Relaxed structures: TiNb2Sn

Films of TiNb2Sn with (110) faces were cut to different thicknesses. Each has the bulk's composition, and bare surfaces. The in-plane lattice was held at the bulk's, and all atoms relaxed.

TiNb2Sn (F-43m), relaxed in PBEsol (GPAW):
{"group": "F-43m", "cell": {"a": 6.572}, "sites": [["Nb", "4b", 0, 0, 0.5], ["Nb", "4c", 0.25, 0.25, 0.25], ["Sn", "4d", 0.25, 0.25, 0.75], ["Ti", "4a", 0, 0, 0]]}

The (110) surface of TiNb2Sn (F-43m), 4.6 Å film, relaxed in r2SCAN (VASP):
8
Lattice="6.6329 0 0 0 4.6902 0 0 0 15.3247" pbc="T T F"
Sn 1.686 0 6.09
Nb 4.94 0 6.5
Nb 0.095 2.345 6.749
Ti 3.228 2.345 6.752
Nb 3.411 0 8.576
Ti 6.545 0 8.572
Nb 1.624 2.345 8.825
Sn 5.002 2.345 9.235

The (110) surface of TiNb2Sn (F-43m), 4.6 Å film, relaxed in PBEsol (GPAW):
8
Lattice="6.5722 0 0 0 4.6473 0 0 0 15.3247" pbc="T T F"
Sn 1.66 0 6.076
Nb 4.912 0 6.522
Nb 0.077 2.324 6.773
Ti 3.21 2.324 6.751
Nb 3.363 0 8.552
Ti 6.496 0 8.573
Nb 1.626 2.324 8.803
Sn 4.946 2.324 9.249

The (110) surface of TiNb2Sn (F-43m), 7.0 Å film, relaxed in r2SCAN (VASP):
12
Lattice="6.6329 0 0 0 4.6902 0 0 0 17.6495" pbc="T T F"
Sn 1.67 0 6.393
Ti 3.408 2.345 6.517
Nb 6.556 2.345 6.487
Nb 4.97 0 6.607
Ti 0 0 8.825
Nb 3.306 0 8.825
Nb 1.607 2.345 8.825
Sn 4.994 2.345 8.825
Nb 4.97 0 11.042
Ti 3.408 2.345 11.132
Nb 6.556 2.345 11.163
Sn 1.67 0 11.256

The (110) surface of TiNb2Sn (F-43m), 7.0 Å film, relaxed in PBEsol (GPAW):
12
Lattice="6.5722 0 0 0 4.6473 0 0 0 17.6495" pbc="T T F"
Sn 1.655 0 6.402
Ti 3.383 2.324 6.533
Nb 6.493 2.324 6.514
Nb 4.925 0 6.636
Ti 0.01 0 8.825
Nb 3.264 0 8.825
Nb 1.592 2.324 8.825
Sn 4.942 2.324 8.825
Nb 4.925 0 11.013
Ti 3.383 2.324 11.116
Nb 6.493 2.324 11.135
Sn 1.655 0 11.248

The (110) surface of TiNb2Sn (F-43m), 9.3 Å film, relaxed in r2SCAN (VASP):
16
Lattice="6.6329 0 0 0 4.6902 0 0 0 19.9742" pbc="T T F"
Sn 1.669 0 6.333
Ti 3.453 2.345 6.529
Nb 6.51 2.345 6.519
Nb 4.964 0 6.572
Ti 0 0 8.734
Nb 3.322 0 8.738
Nb 1.636 2.345 8.78
Sn 4.979 2.345 8.936
Sn 1.663 0 11.038
Nb 4.952 0 11.194
Nb 0.006 2.345 11.237
Ti 3.316 2.345 11.241
Ti 0.136 0 13.445
Nb 1.648 2.345 13.403
Nb 3.193 0 13.455
Sn 4.985 2.345 13.641

The (110) surface of TiNb2Sn (F-43m), 9.3 Å film, relaxed in PBEsol (GPAW):
16
Lattice="6.5722 0 0 0 4.6473 0 0 0 19.9742" pbc="T T F"
Sn 1.648 0 6.362
Nb 4.923 0 6.604
Ti 3.434 2.324 6.559
Nb 6.439 2.324 6.556
Ti 0.002 0 8.742
Nb 3.289 0 8.739
Nb 1.62 2.324 8.789
Sn 4.934 2.324 8.954
Sn 1.648 0 11.021
Nb 4.906 0 11.185
Nb 0.003 2.324 11.235
Ti 3.288 2.324 11.232
Ti 0.148 0 13.416
Nb 3.153 0 13.418
Nb 1.637 2.324 13.37
Sn 4.934 2.324 13.613
